Relaxed structures: Hg2AsI

In Hg2AsI, one I atom in 7 was replaced by Cl, Se or Te. All runs used one cell of 28 atoms, in which the atoms and the lattice relaxed.

Cl substituting for I in Hg2AsI (R3m), 1 in 7, relaxed in LDA:
{"group": "R3", "cell": {"a": 11.709, "c": 22.121}, "sites": [["As", "3a", 0, 0, 0.3668], ["As", "9b", 0.0516, 0.8123, 0.0298], ["As", "9b", 0.1454, 0.433, 0.3674], ["Cl", "3a", 0, 0, 0.873], ["Hg", "3a", 0, 0, 0.0218], ["Hg", "3a", 0, 0, 0.4799], ["Hg", "9b", 0.0472, 0.8055, 0.6933], ["Hg", "9b", 0.0492, 0.8152, 0.1431], ["Hg", "9b", 0.1392, 0.4304, 0.0283], ["Hg", "9b", 0.1516, 0.4391, 0.4804], ["I", "9b", 0.0472, 0.8052, 0.5465], ["I", "9b", 0.1437, 0.4263, 0.8807]]}

Se substituting for I in Hg2AsI (R3m), 1 in 7, relaxed in LDA:
{"group": "R3", "cell": {"a": 11.654, "c": 22.134}, "sites": [["As", "3a", 0, 0, 0.6332], ["As", "9b", 0.0467, 0.2385, 0.2974], ["As", "9b", 0.1421, 0.7131, 0.6354], ["Hg", "3a", 0, 0, 0.52], ["Hg", "3a", 0, 0, 0.9798], ["Hg", "9b", 0.0371, 0.1917, 0.1863], ["Hg", "9b", 0.0481, 0.2385, 0.6394], ["Hg", "9b", 0.1433, 0.7126, 0.9778], ["Hg", "9b", 0.148, 0.7165, 0.5221], ["I", "9b", 0.0488, 0.2395, 0.7874], ["I", "9b", 0.1402, 0.7143, 0.122], ["Se", "3a", 0, 0, 0.114]]}

Te substituting for I in Hg2AsI (R3m), 1 in 7, relaxed in LDA:
{"group": "R3", "cell": {"a": 11.672, "c": 22.354}, "sites": [["As", "3a", 0, 0, 0.3664], ["As", "9b", 0.0449, 0.8074, 0.0335], ["As", "9b", 0.1403, 0.426, 0.3672], ["Hg", "3a", 0, 0, 0.0256], ["Hg", "3a", 0, 0, 0.4786], ["Hg", "9b", 0.0464, 0.8117, 0.6893], ["Hg", "9b", 0.0486, 0.8104, 0.1457], ["Hg", "9b", 0.1445, 0.4274, 0.0264], ["Hg", "9b", 0.1711, 0.4657, 0.4782], ["I", "9b", 0.0477, 0.8097, 0.5448], ["I", "9b", 0.1422, 0.4285, 0.8786], ["Te", "3a", 0, 0, 0.8877]]}
